Orthorhombic Sr2FeCuO4 from first principles

This crystal was built from SrCuO2 (Cmcm) by making a 1 + 1 superlattice of Cu and Fe (001) planes.

How was it computed?
Our DFT code relaxed the cell in r2SCAN, with our DFT code's soft PAW datasets, plane waves to 500 eV, Gaussian smearing of 0.1 eV. That geometry also served for the hybrid HSE06 (our DFT code).

Computing times, on virtual CPUs of a shared AMD EPYC server
Method | k-points | One run
r2SCAN (our DFT code) | 10×9×10 | 6.1 min on 1 CPU
r2SCAN (VASP) | 10×9×10 | not given
SCAN+rVV10 (VASP) | 10×9×10 | not given
r2SCAN+rVV10 (our DFT code) | 10×9×10 | 2.3 min on 2 CPUs
HISS (our DFT code) | 6×5×6 | 1.7 min on 4 CPUs
HSE06 (our DFT code) | 10×9×10 | 2.6 min on 16 CPUs
RPA@r2SCAN (VASP) | n/a | not given
One run is the wall time to compute the 8-atom cell from scratch, at fixed geometry with those k-points, plus any analysis of its bands, orbitals and charges, which differs between methods. The RPA's time for a cell covers about twenty starts of its program, on the primitive cell and several k-meshes, which count as one run.

r2SCAN tends to overstate a metal's moments. HSE06 tends to make a metal's bands too wide and its moments too large, so a GGA is often nearer to measurement. The density of states is a broadened average over interpolated bands, and can be 20% or more from the value at the Fermi level itself. Bulk Sr2FeCuO4 (1 + 1 superlattice) was computed with parallel spins. At its relaxed geometry under PBEsol, the lower of two antiparallel starts ends within 15 meV per magnetic atom, so the true order is left open. That test may not hold for r2SCAN, which finds much larger moments.

What does the calculation predict?
Property | Method and value
Formation energy (eV/atom) | r2SCAN gives −2.060
Spin moment per atom (μB) | r2SCAN gives 0.54, HSE06 gives 0.60
Volume per atom (Å³) | r2SCAN gives 14.54
Density of states within 0.4 eV of E_F (states/eV per atom) | r2SCAN gives 0.13, HSE06 gives 0.10

It has no band gap in r2SCAN, and the states at the Fermi level are mainly O p, Fe d and Cu d. It has none in HSE06 either. PBEsol in our DFT code disagrees on the density of states within 0.4 eV of E_F, giving 0.41 states/eV per atom. Local-orbital WC in the program SIESTA disagrees on the density of states within 0.4 eV of E_F, giving 0.38 states/eV per atom. PBEsol+DMFT in the program w2dynamics has no result, as it moved more charge than its fixed density allows.

What is known of its stability?
At 0 K, the machine-learned potential MACE-MPA-0 finds no imaginary vibration in a supercell of 32 atoms. The RPA's numerical error is about 5 meV per atom in a crystal with a clear gap and 15 in one without (40 in a magnetic metal), or at times three times that, so it doesn't resolve smaller differences. Its formation energies count from magnetic elements whose own energies can be 0.1 to 0.2 eV per atom off. In RPA@r2SCAN (VASP), at the r2SCAN geometry, this crystal's formation energy from the elements is −2.065 eV/atom.

Where are the atoms?
The crystal is orthorhombic (Amm2). Its primitive cell in JSON:
{"lattice_angstrom": [[-0.7845, 3.5179, 0.0], [0.0, 0.0, 3.9429], [7.5989, 3.541, 0.0]], "species": ["O", "O", "O", "O", "Fe", "Cu", "Sr", "Sr"], "fractional": [[0.6764, 0.75, 0.6472], [0.3182, 0.25, 0.3635], [0.4451, 0.75, 0.1097], [0.5582, 0.25, 0.8835], [0.5606, 0.75, 0.8787], [0.4372, 0.25, 0.1257], [0.8337, 0.75, 0.3326], [0.1705, 0.25, 0.659]]}